Relaxed structures: SnSe2

Hydrostatic pressure was applied to SnSe2. The atoms and the lattice relaxed at each pressure.

SnSe2 (P-3m1), relaxed in LDA (GPAW):
{"group": "P-3m1", "cell": {"a": 3.795, "c": 5.883}, "sites": [["Se", "2d", "1/3", "2/3", 0.2677], ["Sn", "1a", 0, 0, 0]]}

SnSe2 (P-3m1), relaxed in r2SCAN+rVV10+SOC (our DFT code):
{"group": "P-3m1", "cell": {"a": 3.826, "c": 6.232}, "sites": [["Se", "2d", "1/3", "2/3", 0.2529], ["Sn", "1a", 0, 0, 0]]}

SnSe2 (P-3m1), at 1 GPa, relaxed in r2SCAN+D3(BJ) (our DFT code):
{"group": "P-3m1", "cell": {"a": 3.809, "c": 6.07}, "sites": [["Se", "2d", "1/3", "2/3", 0.2591], ["Sn", "1a", 0, 0, 0]]}

SnSe2 (P-3m1), at 1 GPa, relaxed in rVV10 (our DFT code):
{"group": "P-3m1", "cell": {"a": 3.919, "c": 5.923}, "sites": [["Se", "2d", "1/3", "2/3", 0.2715], ["Sn", "1a", 0, 0, 0]]}

SnSe2 (P-3m1), at 1 GPa, relaxed in LDA (GPAW):
{"group": "P-3m1", "cell": {"a": 3.784, "c": 5.763}, "sites": [["Se", "2d", "1/3", "2/3", 0.2732], ["Sn", "1a", 0, 0, 0]]}

SnSe2 (P-3m1), at 1 GPa, relaxed in r2SCAN+rVV10+SOC (our DFT code):
{"group": "P-3m1", "cell": {"a": 3.811, "c": 6.074}, "sites": [["Se", "2d", "1/3", "2/3", 0.2593], ["Sn", "1a", 0, 0, 0]]}

SnSe2 (P-3m1), at 2 GPa, relaxed in r2SCAN+D3(BJ) (our DFT code):
{"group": "P-3m1", "cell": {"a": 3.795, "c": 5.961}, "sites": [["Se", "2d", "1/3", "2/3", 0.2637], ["Sn", "1a", 0, 0, 0]]}

SnSe2 (P-3m1), at 2 GPa, relaxed in rVV10 (our DFT code):
{"group": "P-3m1", "cell": {"a": 3.904, "c": 5.832}, "sites": [["Se", "2d", "1/3", "2/3", 0.2753], ["Sn", "1a", 0, 0, 0]]}

SnSe2 (P-3m1), at 2 GPa, relaxed in LDA (GPAW):
{"group": "P-3m1", "cell": {"a": 3.773, "c": 5.678}, "sites": [["Se", "2d", "1/3", "2/3", 0.277], ["Sn", "1a", 0, 0, 0]]}

SnSe2 (P-3m1), at 2 GPa, relaxed in r2SCAN+rVV10+SOC (our DFT code):
{"group": "P-3m1", "cell": {"a": 3.797, "c": 5.965}, "sites": [["Se", "2d", "1/3", "2/3", 0.2639], ["Sn", "1a", 0, 0, 0]]}

SnSe2 (P-3m1), at 4 GPa, relaxed in r2SCAN+D3(BJ) (our DFT code):
{"group": "P-3m1", "cell": {"a": 3.769, "c": 5.806}, "sites": [["Se", "2d", "1/3", "2/3", 0.2704], ["Sn", "1a", 0, 0, 0]]}

SnSe2 (P-3m1), at 4 GPa, relaxed in rVV10 (our DFT code):
{"group": "P-3m1", "cell": {"a": 3.881, "c": 5.671}, "sites": [["Se", "2d", "1/3", "2/3", 0.2824], ["Sn", "1a", 0, 0, 0]]}

SnSe2 (P-3m1), at 4 GPa, relaxed in LDA (GPAW):
{"group": "P-3m1", "cell": {"a": 3.763, "c": 5.492}, "sites": [["Se", "2d", "1/3", "2/3", 0.2862], ["Sn", "1a", 0, 0, 0]]}

SnSe2 (P-3m1), at 4 GPa, relaxed in r2SCAN+rVV10+SOC (our DFT code):
{"group": "P-3m1", "cell": {"a": 3.772, "c": 5.812}, "sites": [["Se", "2d", "1/3", "2/3", 0.2705], ["Sn", "1a", 0, 0, 0]]}
